Relaxed structures: NiSi

In NiSi, every Ni atom was replaced by Co, Pd or Pt. Each began in the structure of NiSi, and the atoms and the lattice relaxed within its symmetry.

CoSi (Pmmn), spin-polarized, relaxed in r2SCAN (VASP):
{"group": "Pmmn", "origin": 2, "cell": {"a": 2.756, "b": 3.342, "c": 4.756}, "sites": [["Co", "2a", 0.25, 0.25, 0.338], ["Si", "2a", 0.25, 0.25, 0.8436]]}

PtSi (Pmmn), relaxed in r2SCAN (VASP):
{"group": "Pmmn", "origin": 2, "cell": {"a": 3.418, "b": 3.443, "c": 4.941}, "sites": [["Pt", "2a", 0.25, 0.25, 0.3214], ["Si", "2a", 0.25, 0.25, 0.8326]]}

PtSi (Pmmn), held on the lattice of NiSi, relaxed in r2SCAN (VASP):
{"group": "Pmmn", "origin": 2, "cell": {"a": 2.948, "b": 3.284, "c": 4.671}, "sites": [["Pt", "2a", 0.25, 0.25, 0.3316], ["Si", "2a", 0.25, 0.25, 0.8473]]}
